Relaxed structures: Cu2InGaTe4

One point defect at a time was put into Cu2InGaTe4: Cu-on-Te antisite; In interstitial. The perfect cell has 32 atoms. Its lattice was held, and the atoms relaxed.

A neutral Cu-on-Te antisite in Cu2InGaTe4 (I-4), 32-atom cell, relaxed in r2SCAN:
32
Lattice="6.1301 -6.1301 0 -6.1301 -6.1301 0 6.1301 0 -12.267" pbc="T T T"
Ga 3.148 -9.211 -12.206
Cu 6.152 -0.147 -12.24
Ga 8.899 -9.239 -12.097
Cu 1.138 -4.407 -10.915
Te 4.735 -7.675 -10.775
Te 7.543 -4.515 -10.782
Te 4.722 -1.676 -10.778
In 2.599 -5.999 -9.503
In 9.242 -6.134 -9.231
Cu 6.036 -9.082 -9.131
Cu 6.097 -3.101 -9.125
Te 4.544 -4.589 -7.736
Te 4.767 -10.661 -7.604
Te 1.506 -7.871 -7.593
Te 7.658 -7.822 -7.621
Ga 6.096 -6.133 -6.227
Cu 3.136 -3.119 -6.153
Cu 3.146 -9.234 -6.128
Ga 0.103 -6.209 -6.098
Te 1.681 -10.836 -4.711
Te -1.645 -7.612 -4.658
Te 4.515 -7.597 -4.653
Te 1.72 -4.655 -4.609
In 0.115 -9.135 -3.076
Cu -3.003 -6.104 -3.069
Cu 3.208 -6.071 -3.041
In 0.005 -3.075 -2.994
Te 1.648 -7.41 -1.499
Te 4.704 -4.705 -1.387
Te -1.688 -4.647 -1.407
Te 1.705 -1.404 -1.442
Cu -0.021 -6.089 -0.051

A neutral Cu-on-Te antisite in Cu2InGaTe4 (I-4), 32-atom cell, relaxed in PBE:
32
Lattice="6.1921 -6.1921 0 -6.1921 -6.1921 0 6.1921 0 -12.414" pbc="T T T"
Ga 8.982 -9.354 -12.254
Ga 3.173 -9.296 -12.347
Cu 1.15 -4.471 -11.031
Te 4.799 -7.752 -10.903
Te 7.606 -4.565 -10.909
Te 4.776 -1.7 -10.912
In 2.661 -6.047 -9.581
In 9.337 -6.202 -9.348
Cu 6.096 -9.174 -9.234
Cu 6.169 -3.125 -9.238
Te 4.614 -4.613 -7.811
Te 4.802 -10.757 -7.698
Te 1.521 -7.956 -7.681
Te 7.739 -7.913 -7.711
Ga 6.173 -6.194 -6.288
Cu 3.177 -9.322 -6.2
Ga 0.096 -6.268 -6.174
Cu 3.169 -3.149 -6.224
Te 1.719 -10.938 -4.755
Te -1.677 -7.687 -4.713
Te 4.551 -7.674 -4.709
Te 1.744 -4.7 -4.671
In 0.108 -9.228 -3.114
Cu -3.027 -6.161 -3.1
Cu 3.226 -6.14 -3.089
In 0.011 -3.101 -3.032
Te 1.661 -7.483 -1.52
Te 1.716 -1.398 -1.459
Te 4.722 -4.755 -1.426
Te -1.686 -4.709 -1.426
Cu -0.012 -6.159 -0.05
Cu -0.025 -0.159 -0.016

A neutral In interstitial in Cu2InGaTe4 (I-4), 32-atom cell, relaxed in r2SCAN:
33
Lattice="6.1301 -6.1301 0 -6.1301 -6.1301 0 6.1301 0 -12.267" pbc="T T T"
Ga 3.054 -9.201 -12.161
Cu 6.059 -6.113 -12.024
Cu 0.149 -5.905 -12.027
Te 4.675 -7.763 -10.665
Te 7.549 -4.532 -10.684
Te 1.64 -4.281 -10.654
Te 4.949 -1.431 -10.52
Cu 6.084 -9.246 -9.139
In 2.983 -6.13 -9.129
In 9.23 -6.106 -9.081
Cu 6.233 -3.084 -9.059
Te 7.554 -7.803 -7.608
Te 4.695 -4.495 -7.601
Te 4.677 -10.56 -7.482
Te 1.501 -7.819 -7.461
Cu 3.062 -3.077 -6.222
Ga -0.004 -6.141 -6.082
Ga 6.131 -6.142 -6.132
Cu 3.104 -9.185 -5.996
Te -1.791 -7.566 -4.723
Te 1.805 -4.738 -4.718
Te 1.623 -10.796 -4.641
Te 4.534 -7.602 -4.569
In 0.138 -3.181 -3.151
In -0.143 -9.159 -3.144
Cu 3.089 -6.192 -2.951
Cu -3.127 -6.144 -3
Te 1.273 -7.36 -1.523
Te -1.426 -4.86 -1.515
Te 4.507 -4.713 -1.378
Te 1.567 -1.459 -1.384
Ga 1.759 -10.567 -1.22
In 4.012 -8.135 -0.897

A neutral In interstitial in Cu2InGaTe4 (I-4), 32-atom cell, relaxed in PBE:
33
Lattice="6.1921 -6.1921 0 -6.1921 -6.1921 0 6.1921 0 -12.414" pbc="T T T"
Ga 3.092 -9.298 -12.311
Cu 6.135 -6.19 -12.161
Cu 0.163 -5.955 -12.156
Te 4.734 -7.846 -10.788
Te 7.62 -4.58 -10.811
Te 1.665 -4.311 -10.785
Te 5.029 -1.433 -10.639
Cu 6.15 -9.351 -9.25
In 3.016 -6.186 -9.243
In 9.326 -6.173 -9.19
Cu 6.3 -3.118 -9.164
Te 7.627 -7.892 -7.702
Te 4.743 -4.533 -7.69
Te 4.714 -10.653 -7.572
Te 1.519 -7.902 -7.553
Cu 3.089 -3.111 -6.303
Ga -0.005 -6.196 -6.159
Ga 6.193 -6.207 -6.194
Cu 3.13 -9.274 -6.063
Te -1.84 -7.63 -4.795
Te 1.834 -4.782 -4.774
Te 1.638 -10.891 -4.681
Te 4.565 -7.684 -4.612
In -0.186 -9.238 -3.196
In 0.145 -3.21 -3.186
Cu -3.167 -6.206 -3.035
Cu 3.116 -6.246 -2.99
Te 1.28 -7.429 -1.562
Te -1.414 -4.943 -1.547
Te 4.567 -4.785 -1.391
Te 1.576 -1.461 -1.393
Ga 1.782 -10.654 -1.264
In 4.034 -8.262 -0.877
